Crystal record: Nb2AlGa (I-4m2)

This crystal was derived from NbGa (I41/amd) by making a 1 + 1 superlattice of Ga and Al (110) planes.

The geometry is from r2SCAN (VASP, 450 eV cutoff) under symmetry constraints. Values from PBEsol (VASP) and the machine-learned potential PET-OMat-S follow a separate relaxation.

Computing times, on virtual CPUs of a shared Intel Xeon server
Method | k-points | One run
r2SCAN (VASP) | 10×10×10 | 3.1 min on 6 CPUs
PBEsol (VASP) | 10×10×10 | 2 min on 2 CPUs
revTPSS (VASP) | 10×10×10 | 7 min on 2 CPUs
PET-OMat-S | n/a | under 1 s on 1 CPU
One run is the wall time to compute the 8-atom cell from scratch, at fixed geometry with those k-points, plus any analysis of its bands, orbitals and charges, which differs between methods.

The density of states is a broadened average over interpolated bands, and can be 20% or more from the value at the Fermi level itself. The k-mesh alone can make changes of about 3% in the density of states, so its trend here is hardly resolved.

{"space_group": "I-4m2 (No. 119)", "abc_angstrom": [3.657, 3.657, 19.926], "angles": [90, 90, 90], "sites": [["Al", "4e", 0, 0, 0.1644], ["Ga", "4f", 0, 0.5, 0.0841], ["Nb", "4e", 0, 0, 0.2975], ["Nb", "4f", 0.5, 0, 0.0482]]}

Formation energy (eV/atom): r2SCAN gives −0.360, PBEsol gives −0.296, PET-OMat-S gives −0.278
Volume per atom (Å³): r2SCAN gives 16.66, PBEsol gives 16.39, PET-OMat-S gives 16.96
Bulk modulus (GPa): PET-OMat-S gives 144
Density of states within 0.4 eV of E_F (states/eV per atom): r2SCAN gives 0.33, PBEsol gives 0.35

It has no band gap in r2SCAN, and the states at the Fermi level are mainly Nb d.

At 0 K, PET-OMat-S finds no imaginary vibration in a supercell of 32 atoms.